Relaxed structures from a DFT study of In on Al's site in Al2O3 (R-3c); neutral

They can include metastable forms, forms that only their symmetry keeps from distorting, and reference structures, such as a clean host or a free molecule. Many lattices were held, and may come from another functional.

A supercell with the defect (31 Al, 1 In and 48 O atoms), relaxed in r2SCAN:
80
Lattice="-4.7539 -8.2341 0 -9.5079 0 0 -4.7539 -2.7447 -8.6536" pbc="T T T"
Al -14.262 -8.234 -8.412
Al -9.514 -8.181 -8.442
Al -11.836 -4.138 -8.442
Al -7.174 -4.148 -8.442
O -13.387 -9.588 -7.562
O -8.475 -9.418 -7.617
O -11.15 -8.358 -7.565
O -15.872 -8.314 -7.561
O -13.527 -6.798 -7.562
O -8.769 -6.725 -7.582
O -10.949 -5.51 -7.582
O -6.201 -5.477 -7.566
O -13.426 -4.42 -7.616
O -8.805 -4.23 -7.581
O -11.172 -2.63 -7.566
O -6.623 -2.629 -7.617
In -4.754 -2.744 -6.889
Al -11.877 -6.867 -6.73
Al -7.13 -6.852 -6.73
Al -9.517 -2.748 -6.73
Al -9.508 -5.489 -6.252
Al -16.597 -9.569 -6.234
Al -11.939 -9.589 -6.234
Al -14.25 -5.545 -6.234
O -14.974 -9.716 -5.394
O -12.625 -8.112 -5.394
O -7.86 -8.113 -5.399
O -15.188 -6.878 -5.394
O -10.428 -6.86 -5.409
O -12.602 -5.607 -5.398
O -7.86 -5.602 -5.409
O -10.236 -4.008 -5.41
O -8.061 -2.751 -5.398
O -10.314 -9.68 -5.332
O -5.477 -4.094 -5.332
O -12.733 -2.697 -5.332
Al -14.262 -8.234 -4.551
Al -9.515 -8.224 -4.558
Al -11.873 -4.116 -4.558
Al -7.136 -4.128 -4.558
Al -11.886 -6.857 -4.083
Al -7.135 -6.865 -4.083
Al -9.503 -2.746 -4.083
Al -4.754 -2.744 -4.09
O -8.787 -6.968 -3.25
O -11.15 -5.372 -3.251
O -8.587 -4.126 -3.251
O -10.979 -8.218 -3.22
O -6.209 -8.235 -3.237
O -13.535 -6.973 -3.237
O -6.41 -5.397 -3.219
O -3.823 -4.109 -3.242
O -11.135 -2.851 -3.219
O -6.4 -2.868 -3.242
O -8.78 -1.258 -3.237
O -4.038 -1.255 -3.242
Al -9.508 -5.489 -2.406
Al -4.742 -5.485 -2.414
Al -7.133 -1.384 -2.414
Al -2.386 -1.364 -2.414
Al -14.262 -8.234 -1.918
Al -9.52 -8.232 -1.935
Al -11.877 -4.108 -1.935
Al -7.127 -4.128 -1.935
O -12.623 -8.346 -1.052
O -7.88 -8.349 -1.116
O -5.479 -6.761 -1.053
O -10.235 -6.748 -1.086
O -12.797 -5.47 -1.116
O -8.055 -5.49 -1.086
O -10.233 -4.232 -1.086
O -5.479 -4.228 -1.086
O -7.847 -2.652 -1.117
O -3.109 -2.633 -1.086
O -10.423 -1.364 -1.052
O -5.674 -1.376 -1.086
Al -7.167 -6.865 -0.255
Al -11.87 -6.83 -0.254
Al -9.487 -2.774 -0.254
Al -4.754 -2.745 -0.241

A supercell with the defect (63 Al, 1 In and 96 O atoms), relaxed in r2SCAN:
160
Lattice="9.5079 -5.4894 -4.3268 0 10.9788 -4.3268 9.5079 5.4894 4.3268" pbc="T T T"
In 9.508 5.489 -6.886
Al 9.517 2.691 -6.235
Al 7.08 6.881 -6.235
Al 11.927 6.896 -6.235
O 8.779 -1.476 -5.412
O 8.579 1.353 -5.405
O 11.168 2.628 -5.404
O 6.199 5.482 -5.404
O 13.554 6.753 -5.405
O 6.389 8.362 -5.405
O 11.155 8.358 -5.404
O 8.783 4.142 -5.329
O 11.037 5.536 -5.329
O 8.703 6.79 -5.329
Al 9.515 0.01 -4.563
Al 4.759 8.222 -4.563
Al 14.249 8.235 -4.563
Al 7.123 4.104 -4.55
Al 11.899 4.117 -4.55
Al 9.5 8.247 -4.55
Al 9.499 -2.688 -4.116
Al 7.127 1.367 -4.081
Al 11.888 1.376 -4.09
Al 4.755 5.485 -4.09
Al 9.508 5.489 -4.079
Al 14.268 5.489 -4.081
Al 2.43 9.585 -4.116
Al 7.128 9.612 -4.081
Al 11.88 9.608 -4.09
Al 16.593 9.571 -4.116
O 10.544 -3.928 -3.292
O 10.238 -1.232 -3.252
O 12.807 0.005 -3.25
O 3.108 5.374 -3.25
O 3.321 8.218 -3.252
O 0.834 9.3 -3.292
O 14.964 9.483 -3.252
O 12.608 11.089 -3.25
O 17.145 11.096 -3.292
O 7.861 -2.863 -3.24
O 5.482 -1.255 -3.246
O 8.05 -0.002 -3.243
O 5.479 1.261 -3.245
O 10.235 1.273 -3.248
O 7.847 2.84 -3.222
O 12.616 2.856 -3.245
O 5.673 4.114 -3.245
O 10.437 4.121 -3.229
O 15.184 4.115 -3.245
O 7.858 5.368 -3.229
O 12.632 5.375 -3.222
O 17.361 5.375 -3.246
O 5.493 6.968 -3.248
O 10.228 6.978 -3.229
O 14.991 6.973 -3.243
O 12.795 8.227 -3.248
O 17.564 8.239 -3.24
O 8.044 8.252 -3.222
O 5.481 9.497 -3.243
O 10.234 9.498 -3.245
O 3.098 11.092 -3.24
O 7.86 11.093 -3.245
O 5.68 12.348 -3.246
Al 7.132 -1.369 -2.401
Al 11.886 -1.364 -2.41
Al 4.754 2.746 -2.406
Al 14.26 2.744 -2.406
Al 9.507 2.75 -2.402
Al 2.383 6.856 -2.41
Al 7.136 6.86 -2.402
Al 11.88 6.858 -2.402
Al 16.635 6.861 -2.401
Al 4.756 10.976 -2.401
Al 9.509 10.978 -2.406
Al 14.254 10.976 -2.41
Al 4.757 0 -1.928
Al 9.507 0.007 -1.922
Al 14.25 0.002 -1.937
Al 2.384 4.126 -1.937
Al 7.133 4.116 -1.917
Al 11.884 4.119 -1.917
Al 16.636 4.12 -1.928
Al 4.76 8.232 -1.922
Al 9.506 8.232 -1.917
Al 14.256 8.23 -1.922
Al 7.129 12.348 -1.928
Al 11.888 12.34 -1.937
O 3.84 -1.376 -1.085
O 8.585 -1.365 -1.079
O 13.337 -1.368 -1.082
O 1.642 -0.109 -1.057
O 6.402 -0.107 -1.082
O 11.155 -0.106 -1.087
O 15.888 -0.115 -1.116
O 4.034 1.485 -1.086
O 8.78 1.485 -1.078
O 13.528 1.487 -1.092
O 18.288 1.477 -1.057
O 6.213 2.745 -1.077
O 10.962 2.747 -1.079
O 1.464 2.765 -1.116
O 15.712 2.751 -1.086
O 4.031 4.009 -1.092
O 8.779 4.006 -1.073
O 13.532 4.008 -1.077
O 1.654 5.601 -1.082
O 6.405 5.601 -1.079
O 11.156 5.6 -1.073
O 15.907 5.598 -1.082
O 3.838 6.86 -1.087
O 8.587 6.862 -1.073
O 13.339 6.862 -1.078
O 6.403 8.121 -1.078
O 11.155 8.12 -1.079
O 15.905 8.117 -1.079
O 4.033 9.716 -1.079
O 8.778 9.715 -1.077
O 13.529 9.714 -1.087
O 6.214 10.977 -1.082
O 10.964 10.972 -1.092
O 8.776 12.231 -1.086
O 13.531 12.235 -1.082
O 6.396 13.831 -1.085
O 11.17 13.817 -1.116
O 8.592 15.1 -1.057
Al 2.399 1.408 -0.256
Al 16.596 1.374 -0.256
Al 9.527 13.686 -0.256
Al 7.134 1.371 -0.241
Al 11.882 1.374 -0.248
Al 4.756 5.491 -0.248
Al 9.508 5.489 -0.238
Al 14.261 5.493 -0.241
Al 7.128 9.604 -0.241
Al 11.885 9.604 -0.248
Al 9.508 2.744 0.241
Al 4.776 2.753 0.237
Al 14.243 2.76 0.237
Al 7.13 6.862 0.241
Al 11.885 6.862 0.241
Al 9.504 10.955 0.237
O 10.424 1.367 1.074
O 15.13 1.407 1.089
O 7.86 2.638 1.088
O 12.604 2.636 1.069
O 3.161 2.662 1.09
O 5.488 4.235 1.069
O 10.231 4.229 1.087
O 8.055 5.493 1.087
O 12.8 5.488 1.088
O 10.237 6.746 1.087
O 5.479 6.756 1.074
O 7.862 8.342 1.088
O 12.619 8.344 1.074
O 10.431 9.598 1.069
O 10.232 12.4 1.089
Al 7.126 4.126 1.913
Al 11.879 4.108 1.913
Al 9.518 8.234 1.913
Al 9.508 5.489 2.403

A supercell with the defect (31 Al, 1 In and 48 O atoms), relaxed in HSE06:
80
Lattice="-4.7509 -8.2288 0 -9.5018 0 0 -4.7509 -2.7429 -8.6486" pbc="T T T"
Al -14.253 -8.229 -8.406
Al -9.508 -8.176 -8.438
Al -11.83 -4.135 -8.437
Al -7.17 -4.146 -8.438
O -13.378 -9.583 -7.559
O -8.472 -9.416 -7.614
O -11.144 -8.353 -7.562
O -15.863 -8.31 -7.558
O -13.519 -6.793 -7.559
O -8.765 -6.721 -7.578
O -10.943 -5.507 -7.578
O -6.198 -5.474 -7.562
O -13.421 -4.413 -7.613
O -8.8 -4.227 -7.578
O -11.166 -2.628 -7.562
O -6.614 -2.627 -7.614
In -4.752 -2.743 -6.882
Al -11.87 -6.863 -6.729
Al -7.126 -6.848 -6.729
Al -9.511 -2.747 -6.729
Al -16.586 -9.563 -6.23
Al -11.932 -9.583 -6.23
Al -14.242 -5.542 -6.23
Al -9.503 -5.486 -6.248
O -14.964 -9.71 -5.392
O -12.617 -8.106 -5.392
O -7.856 -8.108 -5.397
O -15.179 -6.874 -5.392
O -10.422 -6.856 -5.407
O -12.595 -5.603 -5.396
O -7.856 -5.599 -5.407
O -10.23 -4.005 -5.408
O -8.056 -2.75 -5.396
O -10.306 -9.675 -5.331
O -5.474 -4.09 -5.332
O -12.727 -2.696 -5.331
Al -14.253 -8.229 -4.55
Al -9.51 -8.22 -4.557
Al -11.866 -4.113 -4.557
Al -7.131 -4.126 -4.557
Al -11.879 -6.852 -4.081
Al -7.131 -6.861 -4.081
Al -9.498 -2.745 -4.081
Al -4.752 -2.743 -4.087
O -10.972 -8.213 -3.219
O -6.205 -8.229 -3.236
O -13.527 -6.969 -3.236
O -8.782 -6.964 -3.249
O -11.143 -5.369 -3.25
O -6.406 -5.393 -3.219
O -8.582 -4.123 -3.25
O -3.821 -4.106 -3.241
O -6.397 -2.866 -3.241
O -11.129 -2.849 -3.218
O -8.775 -1.257 -3.236
O -4.037 -1.254 -3.241
Al -9.502 -5.486 -2.406
Al -4.74 -5.482 -2.415
Al -7.13 -1.384 -2.414
Al -2.385 -1.363 -2.415
Al -14.254 -8.229 -1.917
Al -9.515 -8.227 -1.933
Al -11.87 -4.105 -1.933
Al -7.123 -4.126 -1.934
O -12.615 -8.341 -1.053
O -7.876 -8.344 -1.116
O -5.476 -6.756 -1.054
O -10.23 -6.743 -1.086
O -12.789 -5.467 -1.117
O -8.051 -5.487 -1.086
O -10.227 -4.23 -1.086
O -5.476 -4.225 -1.086
O -7.843 -2.65 -1.117
O -3.107 -2.631 -1.086
O -10.417 -1.363 -1.053
O -5.672 -1.375 -1.086
Al -7.162 -6.861 -0.256
Al -11.863 -6.826 -0.256
Al -9.482 -2.772 -0.255
Al -4.752 -2.743 -0.243

A supercell with the defect (31 Al, 1 In and 48 O atoms), relaxed in PBEsol:
80
Lattice="-4.7727 -8.2666 0 -9.5455 0 0 -4.7727 -2.7555 -8.6721" pbc="T T T"
Al -9.553 -8.214 -8.458
Al -11.884 -4.153 -8.458
Al -7.201 -4.166 -8.458
Al -14.319 -8.266 -8.428
O -13.437 -9.627 -7.58
O -8.508 -9.456 -7.63
O -15.937 -8.35 -7.579
O -11.196 -8.393 -7.583
O -13.583 -6.822 -7.58
O -8.806 -6.75 -7.599
O -10.992 -5.532 -7.599
O -6.224 -5.5 -7.584
O -13.481 -4.437 -7.628
O -8.841 -4.248 -7.599
O -11.218 -2.638 -7.584
O -6.649 -2.638 -7.63
In -4.774 -2.755 -6.908
Al -11.925 -6.894 -6.749
Al -7.158 -6.88 -6.749
Al -9.554 -2.759 -6.749
Al -9.546 -5.511 -6.263
Al -16.665 -9.608 -6.245
Al -11.985 -9.628 -6.245
Al -14.308 -5.565 -6.245
O -15.032 -9.757 -5.407
O -12.674 -8.142 -5.407
O -7.891 -8.143 -5.411
O -15.251 -6.905 -5.407
O -10.471 -6.888 -5.422
O -12.652 -5.632 -5.411
O -7.891 -5.626 -5.422
O -10.276 -4.023 -5.423
O -8.096 -2.762 -5.41
O -10.353 -9.722 -5.344
O -5.497 -4.108 -5.345
O -12.788 -2.707 -5.345
Al -14.319 -8.267 -4.565
Al -9.552 -8.257 -4.572
Al -11.921 -4.133 -4.572
Al -7.165 -4.144 -4.572
Al -11.933 -6.884 -4.09
Al -7.164 -6.892 -4.09
Al -9.542 -2.757 -4.09
Al -4.773 -2.755 -4.101
O -8.823 -6.997 -3.258
O -11.196 -5.392 -3.258
O -8.62 -4.142 -3.259
O -3.837 -4.125 -3.251
O -4.056 -1.258 -3.25
O -11.02 -8.251 -3.228
O -6.232 -8.267 -3.245
O -13.59 -7.002 -3.244
O -6.437 -5.416 -3.228
O -11.181 -2.864 -3.227
O -6.427 -2.88 -3.25
O -8.817 -1.261 -3.245
Al -9.546 -5.511 -2.416
Al -4.762 -5.507 -2.424
Al -7.162 -1.39 -2.423
Al -2.396 -1.37 -2.424
Al -14.319 -8.267 -1.919
Al -9.557 -8.265 -1.937
Al -11.926 -4.125 -1.937
Al -7.156 -4.144 -1.937
O -12.672 -8.38 -1.055
O -7.909 -8.384 -1.118
O -10.275 -6.773 -1.09
O -5.5 -6.786 -1.056
O -12.851 -5.493 -1.118
O -8.09 -5.511 -1.089
O -10.274 -4.252 -1.089
O -5.5 -4.246 -1.09
O -7.879 -2.659 -1.119
O -3.121 -2.642 -1.091
O -10.466 -1.37 -1.055
O -5.699 -1.381 -1.09
Al -11.917 -6.858 -0.258
Al -7.195 -6.891 -0.259
Al -9.527 -2.785 -0.258
Al -4.773 -2.756 -0.247
